Relaxed structures: TaNbFe2B2

In TaNbFe2B2, one B atom in 10 (site 1 of 2) was replaced by C or Ga. All runs used one cell of 30 atoms, in which the atoms and the lattice relaxed.

TaNbFe2B2 (Amm2), spin-polarized, relaxed in OFR2 (VASP):
{"group": "Amm2", "cell": {"a": 3.065, "b": 3.2, "c": 13.784}, "sites": [["B", "2a", 0, 0, 0.3701], ["B", "2b", 0.5, 0, 0.4406], ["Fe", "2a", 0, 0, 0.1998], ["Fe", "2b", 0.5, 0, 0.6096], ["Nb", "2b", 0.5, 0, 0.81], ["Ta", "2a", 0, 0, 0.0006]]}

C substituting for B (site 1 of 2) in TaNbFe2B2 (Amm2), 1 in 10, spin-polarized, relaxed in r2SCAN (our DFT code):
30
Lattice="6.1145 3.2218 0 3.0568 -6.4428 0 3.0573 1.6109 -6.9612" pbc="T T T"
Fe 4.583 -3.222 -5.447
Fe 7.645 -3.221 -5.444
Fe 4.584 0 -5.444
Fe 7.646 0.001 -5.447
Fe 7.643 3.222 -5.443
Fe 6.114 -1.61 -4.2
Fe 9.169 -1.606 -4.181
Fe 3.061 1.608 -4.181
Fe 6.111 1.614 -4.181
Fe 9.174 1.607 -4.181
Nb 4.597 -3.213 -2.618
Nb 7.627 -3.211 -2.618
Nb 1.529 0 -2.631
Nb 4.602 -0.009 -2.618
Nb 7.631 -0.008 -2.618
B 3.062 -1.614 -1.801
B 9.167 -1.607 -1.801
B 3.059 1.6 -1.798
B 6.112 1.622 -1.798
C 6.114 -1.61 -1.729
B 4.582 -4.838 -0.839
B 1.532 -1.605 -0.839
B 4.608 -1.612 -0.836
B 7.621 -1.609 -0.836
B 4.586 1.611 -0.838
Ta 3.057 -3.221 -0.019
Ta 6.113 -3.231 -0.013
Ta 9.167 -3.219 -0.016
Ta 3.061 -0.002 -0.016
Ta 6.115 0.011 -0.013

C substituting for B (site 1 of 2) in TaNbFe2B2 (Amm2), 1 in 10, spin-polarized, relaxed in PBEsol (our DFT code):
30
Lattice="6.0815 3.1952 0 3.041 -6.3909 0 3.0407 1.5976 -6.8487" pbc="T T T"
Ta 6.078 -4.791 -6.843
Ta 6.082 -1.598 -6.844
Ta 9.122 -1.606 -6.841
Ta 6.085 1.595 -6.843
Ta 9.123 1.606 -6.841
Fe 4.557 -3.196 -5.354
Fe 7.605 -3.196 -5.352
Fe 4.558 0 -5.352
Fe 7.606 0.001 -5.354
Fe 7.602 3.195 -5.352
Fe 6.082 -1.598 -4.124
Fe 9.122 -1.593 -4.109
Fe 3.046 1.594 -4.11
Fe 6.076 1.601 -4.11
Fe 9.123 1.593 -4.109
Nb 4.575 -3.186 -2.597
Nb 7.585 -3.184 -2.598
Nb 1.52 0 -2.611
Nb 4.579 -0.012 -2.598
Nb 7.588 -0.01 -2.597
B 3.044 -1.602 -1.786
B 9.119 -1.594 -1.786
B 3.043 1.586 -1.784
B 6.079 1.609 -1.784
C 6.082 -1.598 -1.717
B 4.558 -4.799 -0.817
B 1.523 -1.592 -0.817
B 4.583 -1.599 -0.817
B 7.58 -1.596 -0.817
B 4.561 1.598 -0.817

C substituting for B (site 1 of 2) in TaNbFe2B2 (Amm2), 1 in 10, spin-polarized, relaxed in OFR2 (VASP):
30
Lattice="6.1003 3.2034 0 3.0507 -6.4078 0 3.0501 1.6017 -6.8803" pbc="T T T"
Ta 6.097 -4.804 -6.876
Ta 6.101 -1.602 -6.878
Ta 9.15 -1.614 -6.871
Ta 6.104 1.6 -6.876
Ta 9.151 1.612 -6.871
Fe 4.572 -3.204 -5.376
Fe 7.629 -3.204 -5.373
Fe 4.573 -0.001 -5.373
Fe 7.629 0 -5.376
Fe 7.625 3.203 -5.373
Fe 6.101 -1.602 -4.148
Fe 9.15 -1.597 -4.132
Fe 3.054 1.599 -4.133
Fe 6.096 1.605 -4.133
Fe 9.152 1.596 -4.132
Nb 4.587 -3.197 -2.607
Nb 7.61 -3.196 -2.608
Nb 1.525 0 -2.62
Nb 4.591 -0.009 -2.608
Nb 7.614 -0.008 -2.607
B 3.055 -1.605 -1.795
B 9.147 -1.599 -1.795
B 3.052 1.591 -1.792
B 6.098 1.612 -1.792
C 6.101 -1.602 -1.734
B 4.572 -4.812 -0.821
B 1.529 -1.596 -0.821
B 4.595 -1.604 -0.819
B 7.606 -1.601 -0.819
B 4.575 1.602 -0.821

C substituting for B (site 1 of 2) in TaNbFe2B2 (Amm2), 1 in 10, spin-polarized, relaxed in HSE06 (our DFT code):
30
Lattice="6.097 3.2362 0 3.0463 -6.4682 0 3.0485 1.6181 -7.04" pbc="T T T"
Fe 4.57 -3.235 -5.507
Fe 7.621 -3.234 -5.505
Fe 4.571 0.003 -5.505
Fe 7.622 0.004 -5.507
Fe 7.621 3.237 -5.505
Fe 3.049 -1.62 -4.224
Fe 6.096 -1.616 -4.241
Fe 9.142 -1.611 -4.224
Fe 3.052 1.614 -4.221
Fe 6.093 1.623 -4.221
Nb 4.584 -3.222 -2.62
Nb 7.601 -3.22 -2.62
Nb 1.524 0 -2.635
Nb 4.59 -0.012 -2.62
Nb 7.607 -0.009 -2.62
B 3.051 -1.62 -1.814
B 9.14 -1.611 -1.814
B 3.051 1.608 -1.813
B 6.094 1.629 -1.813
C 6.096 -1.616 -1.74
B 4.567 -4.856 -0.862
B 1.527 -1.611 -0.862
B 4.594 -1.617 -0.859
B 7.597 -1.614 -0.859
B 4.573 1.619 -0.862
Ta 3.047 -3.234 -0.044
Ta 6.094 -3.241 -0.041
Ta 9.139 -3.23 -0.043
Ta 3.052 -0.001 -0.043
Ta 6.097 0.01 -0.041

Ga substituting for B (site 1 of 2) in TaNbFe2B2 (Amm2), 1 in 10, spin-polarized, relaxed in r2SCAN (our DFT code):
30
Lattice="6.238 3.2589 0 3.1196 -6.519 0 3.119 1.6294 -7.0095" pbc="T T T"
Ta 9.358 -1.666 -6.977
Ta 9.357 1.665 -6.977
Fe 4.67 -3.266 -5.477
Fe 7.793 -3.275 -5.493
Fe 4.683 0.014 -5.493
Fe 7.807 0.006 -5.477
Fe 7.798 3.259 -5.476
Fe 6.238 -1.63 -4.339
Fe 6.22 -4.884 -4.213
Fe 9.346 -1.653 -4.206
Fe 3.131 -1.608 -4.206
Fe 6.256 1.623 -4.213
Nb 4.605 -3.348 -2.674
Nb 7.88 -3.344 -2.673
Nb 4.597 0.084 -2.673
Nb 7.872 0.088 -2.674
Nb 1.56 0 -2.615
Ga 6.238 -1.63 -1.957
B 6.224 -4.867 -1.788
B 9.35 -1.652 -1.786
B 3.127 -1.608 -1.786
B 6.253 1.607 -1.788
B 4.676 -4.889 -0.833
B 1.562 -1.63 -0.833
B 4.679 1.629 -0.829
B 4.583 -1.619 -0.736
B 7.894 -1.642 -0.736
Ta 3.119 -3.26 -0.029
Ta 3.107 0.015 -0.011
Ta 6.25 3.244 -0.011

Ga substituting for B (site 1 of 2) in TaNbFe2B2 (Amm2), 1 in 10, spin-polarized, relaxed in PBEsol (our DFT code):
30
Lattice="6.2079 3.2238 0 3.1046 -6.4489 0 3.1039 1.6119 -6.9033" pbc="T T T"
Ta 3.116 1.595 -6.891
Ta 6.196 1.629 -6.891
Ta 9.311 -1.646 -6.845
Ta 9.314 1.644 -6.845
Fe 4.651 -3.233 -5.391
Fe 7.752 -3.243 -5.404
Fe 4.664 0.018 -5.404
Fe 7.766 0.008 -5.391
Fe 7.76 3.224 -5.39
Fe 6.208 -1.613 -4.277
Fe 6.188 -4.833 -4.147
Fe 3.116 -1.59 -4.139
Fe 9.3 -1.636 -4.139
Fe 6.229 1.607 -4.147
Nb 4.577 -3.312 -2.66
Nb 7.847 -3.309 -2.659
Nb 4.57 0.083 -2.659
Nb 7.839 0.087 -2.66
Nb 1.552 0 -2.6
Ga 6.208 -1.613 -1.934
B 6.193 -4.809 -1.774
B 3.115 -1.59 -1.771
B 9.301 -1.636 -1.771
B 6.224 1.584 -1.774
B 4.653 -4.835 -0.815
B 1.556 -1.614 -0.815
B 4.656 1.612 -0.812
B 4.564 -1.6 -0.713
B 7.853 -1.625 -0.713
Ta 3.104 -3.225 -0.006

Ga substituting for B (site 1 of 2) in TaNbFe2B2 (Amm2), 1 in 10, spin-polarized, relaxed in OFR2 (VASP):
30
Lattice="6.2256 3.2322 0 3.1137 -6.4661 0 3.1128 1.6161 -6.9333" pbc="T T T"
Ta 9.339 -1.651 -6.876
Ta 3.125 1.599 -6.923
Ta 6.214 1.632 -6.923
Ta 9.34 1.649 -6.876
Fe 7.775 -3.25 -5.425
Fe 4.664 -3.24 -5.41
Fe 4.678 0.016 -5.425
Fe 7.788 0.005 -5.41
Fe 7.782 3.232 -5.41
Fe 6.226 -1.617 -4.292
Fe 6.207 -4.845 -4.169
Fe 3.124 -1.594 -4.161
Fe 9.329 -1.641 -4.161
Fe 6.245 1.61 -4.169
Nb 4.592 -3.32 -2.669
Nb 7.868 -3.316 -2.668
Nb 4.585 0.082 -2.668
Nb 7.86 0.086 -2.669
Nb 1.557 0 -2.609
Ga 6.226 -1.617 -1.939
B 6.211 -4.823 -1.783
B 3.124 -1.595 -1.78
B 9.328 -1.64 -1.78
B 6.241 1.589 -1.783
B 4.666 -4.848 -0.819
B 1.56 -1.619 -0.819
B 4.669 1.616 -0.815
B 4.578 -1.605 -0.72
B 7.875 -1.629 -0.72
Ta 3.113 -3.233 -0.008

Ga substituting for B (site 1 of 2) in TaNbFe2B2 (Amm2), 1 in 10, spin-polarized, relaxed in HSE06 (our DFT code):
30
Lattice="6.2377 3.2814 0 3.1136 -6.5527 0 3.1189 1.6407 -7.0728" pbc="T T T"
Ta 9.349 -1.673 -7.064
Ta 9.358 1.685 -7.064
Fe 4.657 -3.284 -5.528
Fe 7.792 -3.28 -5.548
Fe 4.677 0.011 -5.548
Fe 7.812 0.014 -5.528
Fe 7.797 3.282 -5.516
Fe 6.235 -1.635 -4.386
Fe 6.214 -4.896 -4.243
Fe 9.336 -1.657 -4.23
Fe 3.133 -1.613 -4.23
Fe 6.255 1.626 -4.243
Nb 4.603 -3.372 -2.669
Nb 7.873 -3.363 -2.672
Nb 4.596 0.094 -2.672
Nb 7.867 0.102 -2.669
Nb 1.559 0.001 -2.601
Ga 6.235 -1.635 -1.983
B 6.218 -4.893 -1.797
B 9.345 -1.657 -1.8
B 3.124 -1.613 -1.8
B 6.251 1.624 -1.797
B 4.67 -4.917 -0.848
B 1.561 -1.634 -0.848
B 4.579 -1.625 -0.757
B 7.89 -1.644 -0.757
B 4.678 1.642 -0.842
Ta 3.116 -3.275 -0.068
Ta 3.109 0.015 -0.036
Ta 6.247 3.269 -0.036
